Hexagonal NaGaSn from first principles

This crystal was built from NaGaSi (P63/mmc) by replacing Si by Sn.

We optimised the atoms and lattice with plane-wave HSE06 in VASP, keeping the symmetry. We then ran MS2 (GPAW) on the result. For comparison we relaxed it with r2SCAN (VASP) and the machine-learned potential SevenNet-l3i5.

Computing times, on virtual CPUs of a shared AMD EPYC server
Method | k-points | One run
HSE06 (VASP) | 4×4×2 | not given
r2SCAN (VASP) | 10×10×4 | not given
MS2 (GPAW) | 10×10×4 | 1.8 min on 4 CPUs
TASK (VASP) | 10×10×4 | not given
SevenNet-l3i5 | n/a | under 1 s on 1 CPU
One run is the wall time to compute the 6-atom cell from scratch, at fixed geometry with those k-points, plus any analysis of its bands, orbitals and charges, which differs between methods. Semilocal runs correct the energies, forces and stresses of HSE06 (VASP) for a coarse k-mesh, and a single run's time leaves them out.

The HSE06 k-mesh is coarse, which can put its gap about 0.05 eV off. The density of states is a broadened average over interpolated bands, and can be 20% or more from the value at the Fermi level itself.

data_NaGaSn
_symmetry_space_group_name_H-M 'P63/mmc'
_symmetry_Int_Tables_number 194
_cell_length_a 4.49
_cell_length_b 4.49
_cell_length_c 9.652
_cell_angle_alpha 90
_cell_angle_beta 90
_cell_angle_gamma 120
loop_
_atom_site_label
_atom_site_fract_x
_atom_site_fract_y
_atom_site_fract_z
Na1 0 0 0
Sn1 0.6667 0.3333 0.25
Ga1 0.3333 0.6667 0.25

Property | Method and value
Band gap (eV) | HSE06 gives 0.40, r2SCAN gives 0.18, MS2 gives 0.00
Formation energy (eV/atom) | HSE06 gives −0.126, r2SCAN gives −0.166, SevenNet-l3i5 gives −0.107
Volume per atom (Å³) | HSE06 gives 28.08, r2SCAN gives 27.64, SevenNet-l3i5 gives 27.90
Bulk modulus (GPa) | SevenNet-l3i5 gives 22
Density of states at E_F (states/eV per atom) | MS2 gives 0.08
Shear modulus (GPa) | SevenNet-l3i5 gives 9
Debye temperature from elasticity (K) | SevenNet-l3i5 gives 158

In HSE06 the valence edge is mainly Sn p. PBEsol in the program VASP disagrees on the Debye temperature from elasticity, giving 222 K. LDA in the program GPAW disagrees on the volume per atom, giving 25.63 Å³.

At 0 K, PBEsol in the program VASP finds it unstable, with imaginary vibration at the zone centre (down to 71i cm⁻¹).